Sr2ZrBiO6 (P21/c)

The starting structure is a calculated one from the Alexandria database (agm004969330).

Method
r2SCAN: meta-GGA DFT (VASP), gave the structure
MACE-MPA-0: machine-learned potential, relaxed for itself

Computing times, on virtual CPUs of a shared AMD EPYC server
Method | k-points | One run
r2SCAN (VASP) | 7×5×4 | not given
r2SCAN (GPAW) | 7×5×4 | 35 min on 8 CPUs
MACE-MPA-0 | n/a | 1 s on 1 CPU
One run is the wall time to compute the 20-atom cell from scratch, at fixed geometry with those k-points, plus any analysis of its bands, orbitals and charges, which differs between methods.

A machine-learned potential finds that this structure, once disturbed, distorts and gains at least 10 meV per atom. The density of states is a broadened average over interpolated bands, and can be 20% or more from the value at the Fermi level itself. The k-mesh alone can make changes of about 3% in the density of states, so its trend here is hardly resolved.

Structure
The crystal is monoclinic (P21/c). Its primitive cell in extended XYZ format, in Å:
20
Lattice="0 5.8794 0.0001 5.9999 0 0 0 -5.8697 -8.3693" pbc="T T T"
O 3.187 -3.468 -6.349
O 2.813 3.477 -2.02
O 0.187 0.542 -6.205
O 5.813 -0.533 -2.165
O 1.192 -1.677 -4.574
O 4.808 1.687 -3.795
O 4.192 -1.248 -7.979
O 1.808 1.258 -0.39
O 4.289 -1.148 -4.602
O 1.711 1.158 -3.767
O 1.289 -1.777 -7.952
O 4.711 1.787 -0.417
Sr 3.263 0.065 -2.089
Sr 2.737 -0.055 -6.28
Sr 0.263 2.88 -2.095
Sr 5.737 -2.87 -6.274
Zr 3 2.94 0
Zr 0 0.005 -4.185
Bi 3 -2.935 -4.185
Bi 0 0 0

Stability
At 0 K, MACE-MPA-0 finds it unstable, with imaginary vibration in a supercell of 80 atoms (down to 196i cm⁻¹).

Properties
Property | r2SCAN | MACE-MPA-0
Formation energy (eV/atom) | −2.784 | −2.686
Volume per atom (Å³) | 14.76 | 15.20
Bulk modulus (GPa) | n/a | 123
Density of states within 0.4 eV of E_F (states/eV per atom) | 0.21 | n/a

It has no band gap in r2SCAN, and the states at the Fermi level are mainly O p and Bi s.